Relaxed structures: Sc2SiO5

One point defect at a time was put into Sc2SiO5: O vacancy (4-fold site); Si vacancy; Sc vacancy. The perfect cell has 32 atoms. Its lattice was held, and the atoms relaxed.

A neutral O vacancy (4-fold site) in Sc2SiO5 (I41/amd), 32-atom cell, spin-polarized, relaxed in r2SCAN (VASP):
{"group": "C222", "cell": {"a": 7.917, "b": 12.741, "c": 7.917}, "sites": [["O", "2a", 0, 0, 0], ["O", "4k", 0.25, 0.25, 0.2476], ["O", "8l", 0.1224, 0.4312, 0.1242], ["O", "8l", 0.1246, 0.0691, 0.3773], ["O", "8l", 0.1252, 0.1819, 0.8706], ["O", "8l", 0.1286, 0.3219, 0.6247], ["Sc", "8l", 0.1244, 0.1228, 0.1228], ["Sc", "8l", 0.1281, 0.3676, 0.3697], ["Si", "2b", 0, 0.5, 0], ["Si", "2d", 0, 0, 0.5], ["Si", "4k", 0.25, 0.25, 0.749]]}

A neutral O vacancy (4-fold site) in Sc2SiO5 (I41/amd), 32-atom cell, spin-polarized, relaxed in PBEsol (VASP):
{"group": "C222", "cell": {"a": 7.904, "b": 12.698, "c": 7.904}, "sites": [["O", "2a", 0, 0, 0], ["O", "4k", 0.25, 0.25, 0.2471], ["O", "8l", 0.1231, 0.4308, 0.1251], ["O", "8l", 0.1243, 0.1815, 0.8713], ["O", "8l", 0.1255, 0.0696, 0.3766], ["O", "8l", 0.1278, 0.3226, 0.6238], ["Sc", "8l", 0.1243, 0.1225, 0.1225], ["Sc", "8l", 0.1283, 0.3669, 0.3691], ["Si", "2b", 0, 0.5, 0], ["Si", "2d", 0, 0, 0.5], ["Si", "4k", 0.25, 0.25, 0.7489]]}

A neutral Si vacancy in Sc2SiO5 (I41/amd), 32-atom cell, spin-polarized, relaxed in r2SCAN (VASP):
31
Lattice="-2.7992 -2.7992 -6.3705 2.7992 2.7992 -6.3705 5.5984 -5.5984 0" pbc="T T T"
Sc 2.771 -4.16 -11.121
Sc 2.799 -1.394 -11.138
O 1.398 -2.793 -10.388
O 4.227 -2.819 -10.412
O 2.856 -5.596 -9.567
Si -0.004 -2.761 -9.545
O 0.018 -1.389 -8.669
O 5.642 -4.146 -8.643
Sc 1.386 -5.58 -7.952
Sc 4.228 -5.546 -7.956
Sc 1.388 -0.002 -7.933
O 2.816 -7.022 -7.586
O 2.806 -1.453 -7.284
O 2.794 -4.19 -7.217
O 2.821 1 -6.816
O 0.024 -5.556 -6.359
O 5.55 -5.627 -6.359
Si 2.78 -2.801 -6.36
O 6.593 -2.755 -5.893
O 1.392 -2.785 -5.499
O 4.13 -2.774 -5.438
O -1.44 -2.762 -5.143
Sc 5.579 -4.192 -4.785
Sc 0.034 -1.352 -4.761
O 1.434 0.063 -4.076
O 4.192 -5.561 -4.047
Si 2.818 -5.583 -3.173
O -0.019 -2.724 -3.152
O 2.785 -4.182 -2.329
O 2.759 -1.353 -2.307
Sc 1.419 -2.808 -1.597

A neutral Si vacancy in Sc2SiO5 (I41/amd), 32-atom cell, spin-polarized, relaxed in PBEsol (VASP):
31
Lattice="-2.7946 -2.7946 -6.3488 2.7946 2.7946 -6.3488 5.5892 -5.5892 0" pbc="T T T"
Sc 2.81 -4.151 -11.111
Sc 2.782 -1.394 -11.091
O 1.42 -2.816 -10.358
O 4.224 -2.813 -10.397
O 2.869 -5.596 -9.543
Si 0.011 -2.756 -9.515
O 5.62 -4.138 -8.611
O 0.041 -1.374 -8.641
Sc 4.224 -5.56 -7.921
Sc 1.377 0.043 -7.902
O 2.802 -6.97 -7.641
O 2.805 -1.449 -7.282
O 2.794 -4.181 -7.212
O 2.802 0.894 -6.755
O 5.531 -5.629 -6.337
O 0.036 -5.535 -6.338
Si 2.77 -2.801 -6.337
O 6.459 -2.771 -5.922
O 1.389 -2.778 -5.464
O 4.121 -2.766 -5.391
O -1.4 -2.769 -5.034
Sc 5.612 -4.195 -4.771
Sc 0.011 -1.347 -4.754
O 1.433 0.049 -4.064
O 4.197 -5.532 -4.034
Si 2.815 -5.56 -3.16
O -0.026 -2.703 -3.133
O 2.756 -4.151 -2.319
O 2.758 -1.346 -2.278
Sc 1.42 -2.761 -1.565
Sc 4.177 -2.787 -1.585

A neutral Sc vacancy in Sc2SiO5 (I41/amd), 32-atom cell, spin-polarized, relaxed in r2SCAN (VASP):
{"group": "P-1", "cell": {"a": 7.5, "b": 7.5, "c": 7.917, "alpha": 90.0, "beta": 90.0, "gamma": 116.29}, "sites": [["O", "2i", 0.0127, 0.2574, 0.8761], ["O", "2i", 0.055, 0.4412, 0.2508], ["O", "2i", 0.0586, 0.9471, 0.7502], ["O", "2i", 0.174, 0.2833, 0.5011], ["O", "2i", 0.2008, 0.7995, 0.5108], ["O", "2i", 0.3026, 0.7144, 0.002], ["O", "2i", 0.3085, 0.1813, 0.992], ["O", "2i", 0.4399, 0.057, 0.2506], ["O", "2i", 0.4483, 0.5607, 0.7767], ["O", "2i", 0.4965, 0.2174, 0.6581], ["Sc", "1a", 0, 0, 0], ["Sc", "1c", 0, 0.5, 0], ["Sc", "1f", 0.5, 0, 0.5], ["Sc", "2i", 0.2265, 0.7502, 0.2547], ["Sc", "2i", 0.2657, 0.2779, 0.7362], ["Si", "2i", 0.0042, 0.7548, 0.629], ["Si", "2i", 0.4981, 0.7567, 0.887]]}

A neutral Sc vacancy in Sc2SiO5 (I41/amd), 32-atom cell, spin-polarized, relaxed in PBEsol (VASP):
{"group": "P-1", "cell": {"a": 7.478, "b": 7.478, "c": 7.904, "alpha": 90.0, "beta": 90.0, "gamma": 116.2}, "sites": [["O", "2i", 0.0114, 0.2569, 0.8754], ["O", "2i", 0.0572, 0.4425, 0.2489], ["O", "2i", 0.0591, 0.9477, 0.7521], ["O", "2i", 0.1755, 0.2816, 0.5006], ["O", "2i", 0.2, 0.7978, 0.5104], ["O", "2i", 0.3022, 0.7147, 0.0007], ["O", "2i", 0.3062, 0.1811, 0.9902], ["O", "2i", 0.4349, 0.0616, 0.2533], ["O", "2i", 0.4491, 0.5547, 0.7805], ["O", "2i", 0.4961, 0.2137, 0.6579], ["Sc", "1a", 0, 0, 0], ["Sc", "1c", 0, 0.5, 0], ["Sc", "1f", 0.5, 0, 0.5], ["Sc", "2i", 0.2306, 0.7492, 0.2558], ["Sc", "2i", 0.2682, 0.2713, 0.7332], ["Si", "2i", 0.0035, 0.7546, 0.6298], ["Si", "2i", 0.5, 0.755, 0.8874]]}
